Relaxed structures: CaSn2Se3

In CaSn2Se3, every Ca atom was replaced by Mg or Sr. Each began in the structure of CaSn2Se3, and the atoms and the lattice relaxed within its symmetry.

CaSn2Se3 (P-3m1), relaxed in PBEsol (VASP):
{"group": "P-3m1", "cell": {"a": 4.204, "c": 10.374}, "sites": [["Ca", "1a", 0, 0, 0], ["Se", "1b", 0, 0, 0.5], ["Se", "2d", "1/3", "2/3", 0.8383], ["Sn", "2d", "1/3", "2/3", 0.3331]]}

CaSn2Se3 (P-3m1), relaxed in WC (GPAW):
{"group": "P-3m1", "cell": {"a": 4.203, "c": 10.367}, "sites": [["Ca", "1a", 0, 0, 0], ["Se", "1b", 0, 0, 0.5], ["Se", "2d", "1/3", "2/3", 0.8381], ["Sn", "2d", "1/3", "2/3", 0.3332]]}

MgSn2Se3 (P-3m1), relaxed in PBEsol (VASP):
{"group": "P-3m1", "cell": {"a": 4.109, "c": 10.097}, "sites": [["Mg", "1a", 0, 0, 0], ["Se", "1b", 0, 0, 0.5], ["Se", "2d", "1/3", "2/3", 0.8553], ["Sn", "2d", "1/3", "2/3", 0.3255]]}

SrSn2Se3 (P-3m1), relaxed in WC (GPAW):
{"group": "P-3m1", "cell": {"a": 4.282, "c": 10.523}, "sites": [["Se", "1b", 0, 0, 0.5], ["Se", "2d", "1/3", "2/3", 0.8262], ["Sn", "2d", "1/3", "2/3", 0.3388], ["Sr", "1a", 0, 0, 0]]}

SrSn2Se3 (P-3m1), held on the lattice of CaSn2Se3, relaxed in PBEsol (VASP):
{"group": "P-3m1", "cell": {"a": 4.204, "c": 10.372}, "sites": [["Se", "1b", 0, 0, 0.5], ["Se", "2d", "1/3", "2/3", 0.8265], ["Sn", "2d", "1/3", "2/3", 0.3386], ["Sr", "1a", 0, 0, 0]]}

SrSn2Se3 (P-3m1), held on the lattice of CaSn2Se3, relaxed in r2SCAN (VASP):
{"group": "P-3m1", "cell": {"a": 4.252, "c": 10.481}, "sites": [["Se", "1b", 0, 0, 0.5], ["Se", "2d", "1/3", "2/3", 0.8268], ["Sn", "2d", "1/3", "2/3", 0.3386], ["Sr", "1a", 0, 0, 0]]}
